Computed properties of GaAlPSb (R3m)

The starting structure is that of GaP (F-43m), with half of the Ga replaced by Al and half of the P replaced by Sb in one ordered arrangement.

How was it computed?
The geometry is from PBEsol (VASP, 450 eV cutoff) under symmetry constraints. Values from the machine-learned potential PET-OMat-S follow a separate relaxation.

Computing times, on virtual CPUs of a shared server
Method | k-points | One run
PBEsol (VASP) | 11×11×11 | 3.7 min on 1 CPU
PET-OMat-S | n/a | under 1 s on 1 CPU
One run is the wall time to compute the 4-atom cell from scratch, at fixed geometry with those k-points, plus any analysis of its bands, orbitals and charges, which differs between methods.

The density of states is a broadened average over interpolated bands, and can be 20% or more from the value at the Fermi level itself. The orbitals' densities at the program's own Fermi level add up to more than the PBEsol density of states. Two such values in three are over 10% too low, and some by half. The formation energy's elemental references include orthorhombic P.

What does the calculation predict?
Formation energy (eV/atom): PBEsol gives −0.183, PET-OMat-S gives −0.222
Volume per atom (Å³): PBEsol gives 24.54, PET-OMat-S gives 25.51
Bulk modulus (GPa): PET-OMat-S gives 56
Density of states at E_F (states/eV per atom): PBEsol gives 0.04

It has no band gap in PBEsol.

What is known of its stability?
At 0 K, PET-OMat-S finds no imaginary vibration in a supercell of 16 atoms.

Where are the atoms?
The crystal is trigonal (R3m). Its primitive cell in fractional coordinates:
a, b, c = 4.102, 4.102, 7.141 Å; α, β, γ = 90°, 106.69°, 120°
Al 0.9833 0.9916 0.9749
P 0.7494 0.8747 0.6242
Ga 0.0142 0.5071 0.5213
Sb 0.7531 0.3766 0.1297